Relaxed structures: ZrNiSi3

In ZrNiSi3, every Zr atom was replaced by Ti or Hf. Each began in the structure of ZrNiSi3, and the atoms and the lattice relaxed within its symmetry.

ZrNiSi3 (Cmmm), relaxed in BEEF-vdW (VASP):
{"group": "Cmmm", "cell": {"a": 3.902, "b": 20.374, "c": 3.805}, "sites": [["Ni", "4j", 0, 0.3869, 0.5], ["Si", "4i", 0, 0.4428, 0], ["Si", "4j", 0, 0.0576, 0.5], ["Si", "4j", 0, 0.2798, 0.5], ["Zr", "4i", 0, 0.1731, 0]]}

ZrNiSi3 (Cmmm), relaxed in r2SCAN+rVV10 (our DFT code):
{"group": "Cmmm", "cell": {"a": 3.882, "b": 20.205, "c": 3.789}, "sites": [["Ni", "4j", 0, 0.3872, 0.5], ["Si", "4i", 0, 0.4423, 0], ["Si", "4j", 0, 0.0581, 0.5], ["Si", "4j", 0, 0.2802, 0.5], ["Zr", "4i", 0, 0.1729, 0]]}

TiNiSi3 (Cmmm), relaxed in r2SCAN (our DFT code):
{"group": "Cmmm", "cell": {"a": 3.825, "b": 20.086, "c": 3.679}, "sites": [["Ni", "4j", 0, 0.3854, 0.5], ["Si", "4i", 0, 0.4422, 0], ["Si", "4j", 0, 0.059, 0.5], ["Si", "4j", 0, 0.2798, 0.5], ["Ti", "4i", 0, 0.1758, 0]]}

TiNiSi3 (Cmmm), relaxed in BEEF-vdW (VASP):
{"group": "Cmmm", "cell": {"a": 3.834, "b": 20.306, "c": 3.679}, "sites": [["Ni", "4j", 0, 0.3849, 0.5], ["Si", "4i", 0, 0.443, 0], ["Si", "4j", 0, 0.0583, 0.5], ["Si", "4j", 0, 0.2794, 0.5], ["Ti", "4i", 0, 0.1761, 0]]}

TiNiSi3 (Cmmm), relaxed in r2SCAN+rVV10 (our DFT code):
{"group": "Cmmm", "cell": {"a": 3.818, "b": 20.066, "c": 3.669}, "sites": [["Ni", "4j", 0, 0.3853, 0.5], ["Si", "4i", 0, 0.4423, 0], ["Si", "4j", 0, 0.059, 0.5], ["Si", "4j", 0, 0.2798, 0.5], ["Ti", "4i", 0, 0.1757, 0]]}

HfNiSi3 (Cmmm), relaxed in PBEsol (our DFT code):
{"group": "Cmmm", "cell": {"a": 3.867, "b": 20.126, "c": 3.741}, "sites": [["Hf", "4i", 0, 0.1732, 0], ["Ni", "4j", 0, 0.3861, 0.5], ["Si", "4i", 0, 0.4423, 0], ["Si", "4j", 0, 0.0584, 0.5], ["Si", "4j", 0, 0.2796, 0.5]]}

HfNiSi3 (Cmmm), relaxed in BEEF-vdW (VASP):
{"group": "Cmmm", "cell": {"a": 3.893, "b": 20.29, "c": 3.77}, "sites": [["Hf", "4i", 0, 0.1733, 0], ["Ni", "4j", 0, 0.3859, 0.5], ["Si", "4i", 0, 0.4428, 0], ["Si", "4j", 0, 0.0579, 0.5], ["Si", "4j", 0, 0.2792, 0.5]]}

HfNiSi3 (Cmmm), relaxed in r2SCAN+rVV10 (our DFT code):
{"group": "Cmmm", "cell": {"a": 3.871, "b": 20.107, "c": 3.752}, "sites": [["Hf", "4i", 0, 0.1733, 0], ["Ni", "4j", 0, 0.3862, 0.5], ["Si", "4i", 0, 0.4422, 0], ["Si", "4j", 0, 0.0584, 0.5], ["Si", "4j", 0, 0.2797, 0.5]]}

HfNiSi3 (Cmmm), relaxed in HSE06 (our DFT code):
{"group": "Cmmm", "cell": {"a": 3.876, "b": 20.094, "c": 3.761}, "sites": [["Hf", "4i", 0, 0.1732, 0], ["Ni", "4j", 0, 0.3866, 0.5], ["Si", "4i", 0, 0.4422, 0], ["Si", "4j", 0, 0.0583, 0.5], ["Si", "4j", 0, 0.2798, 0.5]]}

TiNiSi3 (Cmmm), held on the lattice of ZrNiSi3, relaxed in r2SCAN (our DFT code):
{"group": "Cmmm", "cell": {"a": 3.89, "b": 20.224, "c": 3.8}, "sites": [["Ni", "4j", 0, 0.3864, 0.5], ["Si", "4i", 0, 0.4414, 0], ["Si", "4j", 0, 0.0592, 0.5], ["Si", "4j", 0, 0.28, 0.5], ["Ti", "4i", 0, 0.1757, 0]]}

TiNiSi3 (Cmmm), held on the lattice of ZrNiSi3, relaxed in PBEsol (our DFT code):
{"group": "Cmmm", "cell": {"a": 3.873, "b": 20.202, "c": 3.772}, "sites": [["Ni", "4j", 0, 0.3861, 0.5], ["Si", "4i", 0, 0.4416, 0], ["Si", "4j", 0, 0.0592, 0.5], ["Si", "4j", 0, 0.2799, 0.5], ["Ti", "4i", 0, 0.1754, 0]]}

TiNiSi3 (Cmmm), held on the lattice of ZrNiSi3, relaxed in BEEF-vdW (VASP):
{"group": "Cmmm", "cell": {"a": 3.902, "b": 20.374, "c": 3.805}, "sites": [["Ni", "4j", 0, 0.386, 0.5], ["Si", "4i", 0, 0.4421, 0], ["Si", "4j", 0, 0.0586, 0.5], ["Si", "4j", 0, 0.2795, 0.5], ["Ti", "4i", 0, 0.1758, 0]]}

TiNiSi3 (Cmmm), held on the lattice of ZrNiSi3, relaxed in r2SCAN+rVV10 (our DFT code):
{"group": "Cmmm", "cell": {"a": 3.882, "b": 20.205, "c": 3.789}, "sites": [["Ni", "4j", 0, 0.3863, 0.5], ["Si", "4i", 0, 0.4415, 0], ["Si", "4j", 0, 0.0592, 0.5], ["Si", "4j", 0, 0.28, 0.5], ["Ti", "4i", 0, 0.1756, 0]]}

TiNiSi3 (Cmmm), held on the lattice of ZrNiSi3, relaxed in HSE06 (our DFT code):
{"group": "Cmmm", "cell": {"a": 3.879, "b": 20.17, "c": 3.786}, "sites": [["Ni", "4j", 0, 0.3863, 0.5], ["Si", "4i", 0, 0.4415, 0], ["Si", "4j", 0, 0.0592, 0.5], ["Si", "4j", 0, 0.2801, 0.5], ["Ti", "4i", 0, 0.1758, 0]]}
